Relaxed structures: SnO2

Biaxial strain was applied to SnO2 in the (001) plane. Positive strain is tensile. The atoms and the rest of the lattice relaxed, so that the only stress is the imposed one.

SnO2 (P42/mnm), relaxed in PBE+D3(BJ) (Quantum ESPRESSO):
{"group": "P4_2/mnm", "cell": {"a": 4.786, "c": 3.229}, "sites": [["O", "4f", 0.1937, 0.8063, 0.5], ["Sn", "2a", 0, 0, 0]]}

SnO2 (P42/mnm), +1.5% biaxial strain in the (001) plane, relaxed in PBE+D3(BJ) (Quantum ESPRESSO):
{"group": "P4_2/mnm", "cell": {"a": 4.858, "c": 3.198}, "sites": [["O", "4f", 0.1936, 0.8064, 0.5], ["Sn", "2a", 0, 0, 0]]}

SnO2 (P42/mnm), +3% biaxial strain in the (001) plane, relaxed in PBE+D3(BJ) (Quantum ESPRESSO):
{"group": "P4_2/mnm", "cell": {"a": 4.93, "c": 3.17}, "sites": [["O", "4f", 0.193, 0.807, 0.5], ["Sn", "2a", 0, 0, 0]]}

SnO2 (P42/mnm), +4.5% biaxial strain in the (001) plane, relaxed in PBEsol (VASP):
{"group": "P4_2/mnm", "cell": {"a": 4.988, "c": 3.132}, "sites": [["O", "4f", 0.1923, 0.8077, 0.5], ["Sn", "2a", 0, 0, 0]]}

SnO2 (P42/mnm), +4.5% biaxial strain in the (001) plane, relaxed in PBE+D3(BJ) (Quantum ESPRESSO):
{"group": "P4_2/mnm", "cell": {"a": 5.001, "c": 3.146}, "sites": [["O", "4f", 0.1921, 0.8079, 0.5], ["Sn", "2a", 0, 0, 0]]}

SnO2 (P42/mnm), +4.5% biaxial strain in the (001) plane, other dimensions held, relaxed in PBEsol (VASP):
{"group": "P4_2/mnm", "cell": {"a": 4.988, "c": 3.217}, "sites": [["O", "4f", 0.191, 0.809, 0.5], ["Sn", "2a", 0, 0, 0]]}

SnO2 (P42/mnm), +4.5% biaxial strain in the (001) plane, other dimensions held, relaxed in PBE+D3(BJ) (Quantum ESPRESSO):
{"group": "P4_2/mnm", "cell": {"a": 5.001, "c": 3.229}, "sites": [["O", "4f", 0.1909, 0.8091, 0.5], ["Sn", "2a", 0, 0, 0]]}
